Relaxed structures: AuBiOS

In AuBiOS, one Bi atom in 8 was replaced by Mg, Si or Sn. All runs used one cell of 32 atoms, in which the atoms and the lattice relaxed.

AuBiOS (Cmme), relaxed in HSE06:
{"group": "Cmme", "cell": {"a": 5.63, "b": 5.667, "c": 9.207}, "sites": [["Au", "4e", 0.25, 0.25, 0], ["Bi", "4g", 0, 0.25, 0.3679], ["O", "4b", 0.25, 0, 0.5], ["S", "4g", 0, 0.25, 0.791]]}

AuBiOS (Cmme), relaxed in HISS:
{"group": "Cmme", "cell": {"a": 5.605, "b": 5.655, "c": 9.177}, "sites": [["Au", "4e", 0.25, 0.25, 0], ["Bi", "4g", 0, 0.25, 0.3688], ["O", "4b", 0.25, 0, 0.5], ["S", "4g", 0, 0.25, 0.791]]}

Mg substituting for Bi in AuBiOS (Cmme), 1 in 8, relaxed in r2SCAN:
{"group": "Fmm2", "cell": {"a": 11.167, "b": 11.339, "c": 18.499}, "sites": [["Au", "8c", 0, 0.1243, 0.6254], ["Au", "8c", 0, 0.1248, 0.1244], ["Au", "16e", 0.2497, 0.1248, 0.125], ["Bi", "4a", 0, 0, 0.4442], ["Bi", "8b", 0.25, 0.25, 0.4422], ["Bi", "8c", 0, 0.2487, 0.8114], ["Bi", "8d", 0.248, 0, 0.8117], ["Mg", "4a", 0, 0, 0.9123], ["O", "16e", 0.124, 0.1241, 0.876], ["O", "16e", 0.1248, 0.1248, 0.3768], ["S", "4a", 0, 0, 0.2279], ["S", "4a", 0, 0, 0.7299], ["S", "8b", 0.25, 0.25, 0.2284], ["S", "8c", 0, 0.2483, 0.5222], ["S", "8d", 0.2452, 0, 0.0216]]}

Mg substituting for Bi in AuBiOS (Cmme), 1 in 8, relaxed in PBEsol:
{"group": "Fmm2", "cell": {"a": 11.089, "b": 11.298, "c": 18.19}, "sites": [["Au", "8c", 0, 0.1243, 0.6253], ["Au", "8c", 0, 0.1248, 0.1245], ["Au", "16e", 0.2497, 0.1248, 0.1249], ["Bi", "4a", 0, 0, 0.4457], ["Bi", "8b", 0.25, 0.25, 0.4437], ["Bi", "8c", 0, 0.2486, 0.8097], ["Bi", "8d", 0.2481, 0, 0.8101], ["Mg", "4a", 0, 0, 0.9145], ["O", "16e", 0.1239, 0.124, 0.8763], ["O", "16e", 0.1247, 0.1247, 0.3767], ["S", "4a", 0, 0, 0.2288], ["S", "4a", 0, 0, 0.7305], ["S", "8b", 0.25, 0.25, 0.2291], ["S", "8c", 0, 0.2485, 0.5215], ["S", "8d", 0.2438, 0, 0.0207]]}

Mg substituting for Bi in AuBiOS (Cmme), 1 in 8, relaxed in HSE06:
{"group": "Fmm2", "cell": {"a": 11.16, "b": 11.336, "c": 18.453}, "sites": [["Au", "8c", 0, 0.1243, 0.6261], ["Au", "8c", 0, 0.1249, 0.124], ["Au", "16e", 0.2498, 0.1248, 0.1251], ["Bi", "4a", 0, 0, 0.4444], ["Bi", "8b", 0.25, 0.25, 0.4418], ["Bi", "8c", 0, 0.249, 0.8118], ["Bi", "8d", 0.2483, 0, 0.8121], ["Mg", "4a", 0, 0, 0.9104], ["O", "16e", 0.1243, 0.1244, 0.8756], ["O", "16e", 0.1249, 0.1249, 0.3769], ["S", "4a", 0, 0, 0.2273], ["S", "4a", 0, 0, 0.7303], ["S", "8b", 0.25, 0.25, 0.2282], ["S", "8c", 0, 0.2471, 0.5226], ["S", "8d", 0.2476, 0, 0.022]]}

Mg substituting for Bi in AuBiOS (Cmme), 1 in 8, relaxed in HISS:
{"group": "Fmm2", "cell": {"a": 11.127, "b": 11.288, "c": 18.392}, "sites": [["Au", "8c", 0, 0.1244, 0.6261], ["Au", "8c", 0, 0.1248, 0.1239], ["Au", "16e", 0.2497, 0.1248, 0.1251], ["Bi", "4a", 0, 0, 0.4434], ["Bi", "8b", 0.25, 0.25, 0.4415], ["Bi", "8c", 0, 0.249, 0.8122], ["Bi", "8d", 0.2479, 0, 0.8125], ["Mg", "4a", 0, 0, 0.9117], ["O", "16e", 0.1246, 0.1248, 0.8754], ["O", "16e", 0.1249, 0.1248, 0.3769], ["S", "4a", 0, 0, 0.2271], ["S", "4a", 0, 0, 0.7301], ["S", "8b", 0.25, 0.25, 0.2281], ["S", "8c", 0, 0.2471, 0.5226], ["S", "8d", 0.247, 0, 0.0221]]}

Si substituting for Bi in AuBiOS (Cmme), 1 in 8, relaxed in r2SCAN:
{"group": "Fmm2", "cell": {"a": 11.301, "b": 11.385, "c": 18.229}, "sites": [["Au", "8d", 0.1221, 0, 0.8759], ["Au", "8d", 0.1292, 0, 0.3721], ["Au", "16e", 0.1244, 0.2493, 0.3733], ["Bi", "4a", 0, 0, 0.5493], ["Bi", "8b", 0.25, 0.25, 0.0416], ["Bi", "8c", 0, 0.2391, 0.6891], ["Bi", "8d", 0.2405, 0, 0.6891], ["O", "16e", 0.1075, 0.1063, 0.1295], ["O", "16e", 0.1271, 0.1265, 0.6201], ["S", "4a", 0, 0, 0.2696], ["S", "4a", 0, 0, 0.7681], ["S", "8b", 0.25, 0.25, 0.2673], ["S", "8c", 0, 0.2453, 0.4798], ["S", "8d", 0.25, 0, 0.9786], ["Si", "4a", 0, 0, 0.1341]]}

Si substituting for Bi in AuBiOS (Cmme), 1 in 8, relaxed in PBEsol:
{"group": "Fmm2", "cell": {"a": 11.236, "b": 11.278, "c": 17.981}, "sites": [["Au", "8d", 0.1226, 0, 0.8755], ["Au", "8d", 0.1283, 0, 0.3719], ["Au", "16e", 0.1246, 0.2494, 0.3733], ["Bi", "4a", 0, 0, 0.5479], ["Bi", "8b", 0.25, 0.25, 0.0431], ["Bi", "8c", 0, 0.2398, 0.6918], ["Bi", "8d", 0.241, 0, 0.6914], ["O", "16e", 0.1087, 0.1078, 0.1274], ["O", "16e", 0.1278, 0.1274, 0.6208], ["S", "4a", 0, 0, 0.268], ["S", "4a", 0, 0, 0.7674], ["S", "8b", 0.25, 0.25, 0.2665], ["S", "8c", 0, 0.2448, 0.4802], ["S", "8d", 0.2494, 0, 0.4789], ["Si", "4a", 0, 0, 0.1314]]}

Si substituting for Bi in AuBiOS (Cmme), 1 in 8, relaxed in HSE06:
{"group": "Fmm2", "cell": {"a": 11.302, "b": 11.403, "c": 18.176}, "sites": [["Au", "8d", 0.1224, 0, 0.8757], ["Au", "8d", 0.1293, 0, 0.3717], ["Au", "16e", 0.1245, 0.2492, 0.3732], ["Bi", "4a", 0, 0, 0.5504], ["Bi", "8b", 0.25, 0.25, 0.0406], ["Bi", "8c", 0, 0.239, 0.6886], ["Bi", "8d", 0.2406, 0, 0.6884], ["O", "16e", 0.1073, 0.1059, 0.1305], ["O", "16e", 0.1268, 0.1262, 0.6201], ["S", "4a", 0, 0, 0.2698], ["S", "4a", 0, 0, 0.7686], ["S", "8b", 0.25, 0.25, 0.2675], ["S", "8c", 0, 0.2439, 0.4793], ["S", "8d", 0.2494, 0, 0.4783], ["Si", "4a", 0, 0, 0.136]]}

Si substituting for Bi in AuBiOS (Cmme), 1 in 8, relaxed in HISS:
{"group": "Fmm2", "cell": {"a": 11.263, "b": 11.384, "c": 18.093}, "sites": [["Au", "8d", 0.1225, 0, 0.8762], ["Au", "8d", 0.1291, 0, 0.3718], ["Au", "16e", 0.1245, 0.2493, 0.3732], ["Bi", "4a", 0, 0, 0.5514], ["Bi", "8b", 0.25, 0.25, 0.0401], ["Bi", "8c", 0, 0.2387, 0.6879], ["Bi", "8d", 0.2408, 0, 0.6876], ["O", "16e", 0.1071, 0.1056, 0.1304], ["O", "16e", 0.1259, 0.1251, 0.6203], ["S", "4a", 0, 0, 0.2699], ["S", "4a", 0, 0, 0.7693], ["S", "8b", 0.25, 0.25, 0.2675], ["S", "8c", 0, 0.2446, 0.4794], ["S", "8d", 0.249, 0, 0.4785], ["Si", "4a", 0, 0, 0.1355]]}

Sn substituting for Bi in AuBiOS (Cmme), 1 in 8, relaxed in r2SCAN:
{"group": "Fmm2", "cell": {"a": 11.238, "b": 11.383, "c": 18.518}, "sites": [["Au", "8c", 0, 0.1237, 0.6259], ["Au", "8c", 0, 0.1251, 0.1239], ["Au", "16e", 0.2493, 0.1251, 0.6248], ["Bi", "4a", 0, 0, 0.4429], ["Bi", "8b", 0.25, 0.25, 0.4398], ["Bi", "8c", 0, 0.2494, 0.8097], ["Bi", "8d", 0.248, 0, 0.81], ["O", "16e", 0.1249, 0.1249, 0.3752], ["O", "16e", 0.1264, 0.1265, 0.8739], ["S", "4a", 0, 0, 0.2269], ["S", "4a", 0, 0, 0.7305], ["S", "8b", 0.25, 0.25, 0.2279], ["S", "8c", 0, 0.2465, 0.5226], ["S", "8d", 0.2431, 0, 0.5222], ["Sn", "4a", 0, 0, 0.9402]]}

Sn substituting for Bi in AuBiOS (Cmme), 1 in 8, relaxed in PBEsol:
{"group": "Fmm2", "cell": {"a": 11.158, "b": 11.333, "c": 18.192}, "sites": [["Au", "8c", 0, 0.1237, 0.3755], ["Au", "8c", 0, 0.125, 0.8738], ["Au", "16e", 0.2496, 0.1251, 0.3748], ["Bi", "4a", 0, 0, 0.1942], ["Bi", "8b", 0.25, 0.25, 0.1916], ["Bi", "8c", 0, 0.2492, 0.558], ["Bi", "8d", 0.2482, 0, 0.5584], ["O", "16e", 0.125, 0.1249, 0.1251], ["O", "16e", 0.1258, 0.126, 0.6244], ["S", "4a", 0, 0, 0.4809], ["S", "4a", 0, 0, 0.9778], ["S", "8b", 0.25, 0.25, 0.4788], ["S", "8c", 0, 0.2471, 0.2714], ["S", "8d", 0.2446, 0, 0.2713], ["Sn", "4a", 0, 0, 0.6921]]}

Sn substituting for Bi in AuBiOS (Cmme), 1 in 8, relaxed in HSE06:
{"group": "Fmm2", "cell": {"a": 11.226, "b": 11.389, "c": 18.463}, "sites": [["Au", "8c", 0, 0.1237, 0.3762], ["Au", "8c", 0, 0.1252, 0.8736], ["Au", "16e", 0.2492, 0.125, 0.3748], ["Bi", "4a", 0, 0, 0.1924], ["Bi", "8b", 0.25, 0.25, 0.1892], ["Bi", "8c", 0, 0.2495, 0.5603], ["Bi", "8d", 0.2477, 0, 0.5606], ["O", "16e", 0.1247, 0.1247, 0.1252], ["O", "16e", 0.1272, 0.1274, 0.6236], ["S", "4a", 0, 0, 0.4804], ["S", "4a", 0, 0, 0.9763], ["S", "8b", 0.25, 0.25, 0.4775], ["S", "8c", 0, 0.2459, 0.2728], ["S", "8d", 0.243, 0, 0.2724], ["Sn", "4a", 0, 0, 0.6914]]}

Sn substituting for Bi in AuBiOS (Cmme), 1 in 8, relaxed in HISS:
{"group": "Fmm2", "cell": {"a": 11.192, "b": 11.342, "c": 18.409}, "sites": [["Au", "8c", 0, 0.1237, 0.3764], ["Au", "8c", 0, 0.1252, 0.8736], ["Au", "16e", 0.2493, 0.125, 0.3747], ["Bi", "4a", 0, 0, 0.1919], ["Bi", "8b", 0.25, 0.25, 0.1889], ["Bi", "8c", 0, 0.2497, 0.5607], ["Bi", "8d", 0.2475, 0, 0.561], ["O", "16e", 0.1247, 0.1248, 0.1253], ["O", "16e", 0.1274, 0.1276, 0.6235], ["S", "4a", 0, 0, 0.4804], ["S", "4a", 0, 0, 0.9761], ["S", "8b", 0.25, 0.25, 0.4773], ["S", "8c", 0, 0.2456, 0.273], ["S", "8d", 0.2428, 0, 0.2725], ["Sn", "4a", 0, 0, 0.691]]}
